Relaxed structures: ZnSiN2

Biaxial strain was applied to ZnSiN2 in the (110) plane. Positive strain is tensile. The atoms and the rest of the lattice relaxed, so that the only stress is the imposed one.

ZnSiN2 (I-42d), relaxed in mBEEF (VASP):
{"group": "I-42d", "cell": {"a": 4.452, "c": 8.285}, "sites": [["N", "8d", 0.1911, 0.75, 0.625], ["Si", "4b", 0, 0, 0.5], ["Zn", "4a", 0, 0, 0]]}

ZnSiN2 (I-42d), +1% biaxial strain in the (110) plane, relaxed in HSE06 (our DFT code):
{"group": "Fdd2", "cell": {"a": 6.253, "b": 6.353, "c": 8.371}, "sites": [["N", "16b", 0.0284, 0.2205, 0.6245], ["Si", "8a", 0, 0, 0.5002], ["Zn", "8a", 0, 0, 0.0008]]}

ZnSiN2 (I-42d), +1% biaxial strain in the (110) plane, relaxed in mBEEF (VASP):
{"group": "Fdd2", "cell": {"a": 6.262, "b": 6.359, "c": 8.369}, "sites": [["N", "16b", 0.0294, 0.2197, 0.6248], ["Si", "8a", 0, 0, 0.5005], ["Zn", "8a", 0, 0, 0.9998]]}

ZnSiN2 (I-42d), +2% biaxial strain in the (110) plane, relaxed in HSE06 (our DFT code):
{"group": "Fdd2", "cell": {"a": 6.219, "b": 6.416, "c": 8.454}, "sites": [["N", "16b", 0.0283, 0.2803, 0.8759], ["Si", "8a", 0, 0, 0.4996], ["Zn", "8a", 0, 0, 0.9987]]}

ZnSiN2 (I-42d), +2% biaxial strain in the (110) plane, relaxed in mBEEF (VASP):
{"group": "Fdd2", "cell": {"a": 6.229, "b": 6.421, "c": 8.451}, "sites": [["N", "16b", 0.0294, 0.2813, 0.8753], ["Si", "8a", 0, 0, 0.4991], ["Zn", "8a", 0, 0, 0.0003]]}

ZnSiN2 (I-42d), +3% biaxial strain in the (110) plane, relaxed in HSE06 (our DFT code):
{"group": "Fdd2", "cell": {"a": 6.187, "b": 6.479, "c": 8.537}, "sites": [["N", "16b", 0.0282, 0.2187, 0.6239], ["Si", "8a", 0, 0, 0.5007], ["Zn", "8a", 0, 0, 0.0016]]}

ZnSiN2 (I-42d), +3% biaxial strain in the (110) plane, relaxed in PBEsol (our DFT code):
{"group": "Fdd2", "cell": {"a": 6.157, "b": 6.448, "c": 8.584}, "sites": [["N", "16b", 0.0263, 0.2793, 0.8763], ["Si", "8a", 0, 0, 0.4994], ["Zn", "8a", 0, 0, 0.9981]]}

ZnSiN2 (I-42d), +3% biaxial strain in the (110) plane, relaxed in r2SCAN (our DFT code):
{"group": "Fdd2", "cell": {"a": 6.177, "b": 6.468, "c": 8.548}, "sites": [["N", "16b", 0.0277, 0.2193, 0.6239], ["Si", "8a", 0, 0, 0.5006], ["Zn", "8a", 0, 0, 0.0017]]}

ZnSiN2 (I-42d), +3% biaxial strain in the (110) plane, relaxed in mBEEF (VASP):
{"group": "Fdd2", "cell": {"a": 6.196, "b": 6.484, "c": 8.534}, "sites": [["N", "16b", 0.0293, 0.2823, 0.8756], ["Si", "8a", 0, 0, 0.4988], ["Zn", "8a", 0, 0, 0.0001]]}

ZnSiN2 (I-42d), +3% biaxial strain in the (110) plane, relaxed in LDA (CP2K):
{"group": "Fdd2", "cell": {"a": 6.111, "b": 6.399, "c": 8.528}, "sites": [["N", "16b", 0.0264, 0.2207, 0.6237], ["Si", "8a", 0, 0, 0.5005], ["Zn", "8a", 0, 0, 0.002]]}

ZnSiN2 (I-42d), +3% biaxial strain in the (110) plane, other dimensions held, relaxed in HSE06 (our DFT code):
{"group": "Fdd2", "cell": {"a": 6.29, "b": 6.479, "c": 8.537}, "sites": [["N", "16b", 0.0293, 0.2188, 0.6244], ["Si", "8a", 0, 0, 0.5005], ["Zn", "8a", 0, 0, 0.0007]]}

ZnSiN2 (I-42d), +3% biaxial strain in the (110) plane, other dimensions held, relaxed in PBEsol (our DFT code):
{"group": "Fdd2", "cell": {"a": 6.261, "b": 6.448, "c": 8.584}, "sites": [["N", "16b", 0.0274, 0.2793, 0.8757], ["Si", "8a", 0, 0, 0.4995], ["Zn", "8a", 0, 0, 0.9991]]}

ZnSiN2 (I-42d), +3% biaxial strain in the (110) plane, other dimensions held, relaxed in r2SCAN (our DFT code):
{"group": "Fdd2", "cell": {"a": 6.28, "b": 6.468, "c": 8.548}, "sites": [["N", "16b", 0.0287, 0.2193, 0.6244], ["Si", "8a", 0, 0, 0.5005], ["Zn", "8a", 0, 0, 0.0007]]}

ZnSiN2 (I-42d), +3% biaxial strain in the (110) plane, other dimensions held, relaxed in mBEEF (VASP):
{"group": "Fdd2", "cell": {"a": 6.296, "b": 6.484, "c": 8.534}, "sites": [["N", "16b", 0.0303, 0.2823, 0.8754], ["Si", "8a", 0, 0, 0.4994], ["Zn", "8a", 0, 0, 0.9997]]}
